Relaxed structures: YNbO4

In YNbO4, every Y atom was replaced by Sc, V or La. Each began in the structure of YNbO4, and the atoms and the lattice relaxed within its symmetry.

YNbO4 (P-4m2), unstable to distortion according to a learned potential, relaxed in PBE (VASP):
{"group": "P-4m2", "cell": {"a": 3.592, "c": 5.45}, "sites": [["Nb", "1c", 0.5, 0.5, 0.5], ["O", "2g", 0, 0.5, 0.331], ["O", "2g", 0, 0.5, 0.7749], ["Y", "1a", 0, 0, 0]]}

VNbO4 (P-4m2), spin-polarized, unstable to distortion according to a learned potential, relaxed in PBE (VASP):
{"group": "P-4m2", "cell": {"a": 3.454, "c": 5.162}, "sites": [["Nb", "1c", 0.5, 0.5, 0.5], ["O", "2g", 0, 0.5, 0.3219], ["O", "2g", 0, 0.5, 0.8104], ["V", "1a", 0, 0, 0]]}

LaNbO4 (P-4m2), held on the lattice of YNbO4, relaxed in PBE (VASP):
{"group": "P-4m2", "cell": {"a": 3.592, "c": 5.45}, "sites": [["La", "1a", 0, 0, 0], ["Nb", "1c", 0.5, 0.5, 0.5], ["O", "2g", 0, 0.5, 0.3194], ["O", "2g", 0, 0.5, 0.7446]]}
